Relaxed structures: MgZnO2

Biaxial strain was applied to MgZnO2 in the (0001) plane. Positive strain is tensile. The atoms and the rest of the lattice relaxed, so that the only stress is the imposed one.

MgZnO2 (P3m1), +1.2% biaxial strain in the (0001) plane, relaxed in PBE (VASP):
{"group": "P3m1", "cell": {"a": 3.339, "c": 5.141}, "sites": [["Mg", "1a", 0, 0, 0.0089], ["O", "1a", 0, 0, 0.6179], ["O", "1b", "1/3", "2/3", 0.1103], ["Zn", "1b", "1/3", "2/3", 0.5023]]}

MgZnO2 (P3m1), +3.6% biaxial strain in the (0001) plane, relaxed in PBE (VASP):
{"group": "P3m1", "cell": {"a": 3.419, "c": 4.967}, "sites": [["Mg", "1a", 0, 0, 0.0167], ["O", "1a", 0, 0, 0.6092], ["O", "1b", "1/3", "2/3", 0.1028], ["Zn", "1b", "1/3", "2/3", 0.5107]]}

MgZnO2 (P3m1), +3.6% biaxial strain in the (0001) plane, other dimensions held, relaxed in PBE (VASP):
{"group": "P3m1", "cell": {"a": 3.419, "c": 5.208}, "sites": [["Mg", "1a", 0, 0, 0.0093], ["O", "1a", 0, 0, 0.6169], ["O", "1b", "1/3", "2/3", 0.1106], ["Zn", "1b", "1/3", "2/3", 0.5026]]}
